Relaxed structures: AlB2N3

Shear strain was applied to AlB2N3 between [010] and [100]. The strain is the decrease of the right angle between them, in hundredths of a radian. Indices refer to the conventional cell of the ordered crystal (Cm). Only the atoms relaxed in the strained cells.

AlB2N3 (Cm), relaxed in rev-vdW-DF2 (Quantum ESPRESSO):
{"group": "Cm", "cell": {"a": 5.764, "b": 2.641, "c": 7.036, "beta": 102.11}, "sites": [["Al", "2a", 0.2614, 0, 0.6868], ["B", "2a", 0.0407, 0, 0.0067], ["B", "2a", 0.1423, 0.5, 0.3217], ["N", "2a", 0.0746, 0.5, 0.1068], ["N", "2a", 0.1755, 0, 0.4196], ["N", "2a", 0.4758, 0.5, 0.7908]]}

AlB2N3 (Cm), +1.2% shear strain between [010] and [100], relaxed in rev-vdW-DF2 (Quantum ESPRESSO):
6
Lattice="-1.338 -2.8901 0.0007 1.3034 -2.8742 0.0007 0.0089 1.4781 6.8788" pbc="T T T"
N -0.002 0.17 1.439
Al -0.015 -3.795 2.155
N -0.024 -3.895 3.993
B -0.007 -1.059 4.667
N -0.008 -1.132 6.144
B -0.026 -4.061 6.834

AlB2N3 (Cm), +2.4% shear strain between [010] and [100], relaxed in rev-vdW-DF2 (Quantum ESPRESSO):
6
Lattice="-1.3553 -2.898 0.0007 1.2861 -2.8663 0.0007 0.0177 1.4781 6.8788" pbc="T T T"
N -0.005 0.17 1.439
Al -0.03 -3.795 2.155
N -0.047 -3.895 3.993
B -0.014 -1.059 4.667
N -0.017 -1.132 6.144
B -0.052 -4.061 6.834

AlB2N3 (Cm), +3.6% shear strain between [010] and [100], relaxed in rev-vdW-DF2 (Quantum ESPRESSO):
6
Lattice="-1.3725 -2.906 0.0007 1.2689 -2.8584 0.0007 0.0266 1.4781 6.8788" pbc="T T T"
N -0.007 0.17 1.44
Al -0.046 -3.795 2.155
N -0.071 -3.896 3.993
B -0.02 -1.06 4.667
N -0.025 -1.131 6.145
B -0.079 -4.061 6.834
